Relaxed structures from a DFT study of interstitial Cu in GeSe2 (I-42d)

They can include metastable forms and reference structures, such as a clean host or a free molecule. Learned potentials proposed many of the starting structures, and made any amorphous part.

A periodic cell (CuGe16Se32, charge +3), relaxed in DD-RSH-CAM:
49
Lattice="-11.5864 0 0 0 -11.5864 0 -5.7932 -5.7932 9.6418" pbc="T T T"
Ge -11.571 -5.779 0.014
Ge -5.774 -5.793 0.003
Cu -2.888 -2.952 0.038
Ge -0.015 -0.031 0.025
Ge -5.755 -11.625 0.08
Se -7.182 -7.32 1.144
Se -10.17 -10.186 1.228
Se -4.288 -10.191 1.234
Se -1.425 -7.258 1.157
Se -10.177 -4.314 1.222
Se -7.197 -1.518 1.227
Se -4.355 -4.446 1.392
Se -1.465 -1.407 1.369
Ge -5.745 -8.726 2.413
Ge -11.557 -8.646 2.407
Ge -11.612 -2.944 2.503
Ge -5.792 -2.893 2.53
Se -10.033 -7.232 3.535
Se -10.126 -13.085 3.643
Se -7.203 -10.152 3.601
Se -12.959 -10.079 3.647
Se -4.325 -7.272 3.615
Se -4.297 -13.06 3.692
Se -13.067 -4.367 3.683
Se -7.229 -4.366 3.668
Ge -14.46 -8.674 4.835
Ge -8.66 -8.7 4.78
Ge -14.465 -14.501 4.936
Ge -8.703 -2.938 4.862
Se -10.121 -10.154 5.953
Se -4.271 -10.206 5.977
Se -7.229 -7.278 6.013
Se -10.134 -4.427 6.02
Se -13.001 -13.066 6.096
Se -7.255 -13.105 6.067
Se -13.061 -7.244 6.079
Se -4.342 -4.366 6.104
Ge -8.686 -11.571 7.176
Ge -8.678 -5.85 7.213
Ge -14.43 -11.583 7.269
Ge -14.497 -5.811 7.308
Se -7.129 -10.141 8.283
Se -10.207 -7.29 8.348
Se -12.952 -15.989 8.456
Se -7.267 -16.004 8.458
Se -15.896 -13.005 8.469
Se -10.053 -12.983 8.473
Se -12.979 -10.126 8.451
Se -15.914 -7.267 8.512

A periodic cell (CuGe16Se32, charge -1), relaxed in DD-RSH-CAM:
49
Lattice="-11.5864 0 0 0 -11.5864 0 -5.7932 -5.7932 9.6418" pbc="T T T"
Ge -5.843 -5.853 0.005
Ge -11.487 -11.416 0.566
Se -9.73 -9.532 1.041
Se -7.322 -7.386 1.071
Se -4.409 -10.203 1.216
Se -1.348 -7.166 1.202
Se -10.238 -4.293 1.19
Se -7.21 -1.522 1.191
Se -4.391 -4.455 1.318
Se -1.737 -1.683 1.316
Ge -11.316 -8.505 2.342
Ge -5.849 -8.718 2.372
Ge -11.8 -2.999 2.431
Ge -5.809 -2.92 2.467
Se -12.861 -10.043 3.352
Se -10.249 -13.132 3.529
Se -4.309 -7.296 3.466
Se -7.303 -4.375 3.562
Se -4.411 -13.13 3.75
Se -7.219 -10.074 3.726
Se -10.162 -7.099 3.85
Se -13.019 -4.451 3.841
Ge -14.364 -8.698 4.627
Ge -8.768 -2.933 4.747
Ge -8.661 -8.591 4.868
Ge -14.513 -2.986 4.912
Se -4.216 -10.129 5.826
Se -7.333 -13.032 5.879
Se -13.053 -13.058 6.006
Se -10.123 -10.093 5.989
Se -13.11 -7.258 5.984
Se -7.197 -7.245 6.133
Se -10.072 -4.369 6.085
Se -4.375 -4.345 6.163
Ge -8.744 -11.62 7.128
Ge -14.443 -11.531 7.138
Ge -14.594 -5.907 7.308
Ge -8.542 -5.698 7.323
Se -7.172 -10.18 8.182
Se -12.994 -16.066 8.347
Se -15.952 -12.914 8.29
Se -10.18 -7.203 8.266
Se -13.014 -10.158 8.422
Se -10.083 -13.012 8.47
Se -7.189 -15.93 8.593
Se -15.965 -7.138 8.681
Cu -8.796 -8.889 9.524
Ge -5.78 -11.542 9.585
Ge -11.598 -5.854 9.635

A periodic cell (CuGe16Se32, charge +2, net moment 1 μB), relaxed in HSE06:
49
Lattice="-11.5864 0 0 0 -11.5864 0 -5.7932 -5.7932 9.6418" pbc="T T T"
Cu -2.869 -2.929 0.037
Ge -5.808 -11.594 0.073
Ge -11.526 -5.831 0.11
Se -4.354 -10.165 1.238
Se -7.193 -7.225 1.231
Se -10.115 -4.326 1.237
Se -7.214 -1.516 1.205
Se -10.161 -10.202 1.253
Se -1.411 -7.258 1.255
Se -4.357 -4.421 1.293
Se -1.394 -1.437 1.284
Ge -5.789 -8.706 2.432
Ge -11.568 -8.719 2.453
Ge -11.549 -2.963 2.506
Ge -5.78 -2.861 2.49
Se -4.281 -13.044 3.629
Se -13.012 -10.152 3.644
Se -7.226 -10.145 3.627
Se -10.108 -7.281 3.626
Se -4.34 -7.284 3.634
Se -13.044 -4.375 3.639
Se -10.123 -13.068 3.661
Se -7.185 -4.343 3.666
Ge -14.484 -8.721 4.829
Ge -8.662 -8.709 4.824
Ge -14.46 -14.501 4.859
Ge -8.66 -14.498 4.851
Se -4.322 -10.181 6.028
Se -10.115 -10.125 6.05
Se -13.056 -7.273 6.031
Se -10.098 -4.389 6.015
Se -4.312 -4.361 6.04
Se -13.034 -13.061 6.062
Se -7.233 -13.041 6.056
Se -7.212 -7.299 6.056
Ge -14.472 -11.609 7.239
Ge -8.712 -11.609 7.209
Ge -14.468 -5.81 7.231
Ge -8.625 -5.807 7.195
Se -12.978 -15.993 8.419
Se -15.944 -13.016 8.449
Se -13.01 -10.17 8.423
Se -7.162 -10.182 8.418
Se -15.915 -7.244 8.44
Se -10.157 -7.237 8.399
Se -7.27 -15.96 8.473
Se -10.067 -13.042 8.48
Ge -11.59 -11.631 9.592
Ge -17.346 -5.78 9.597
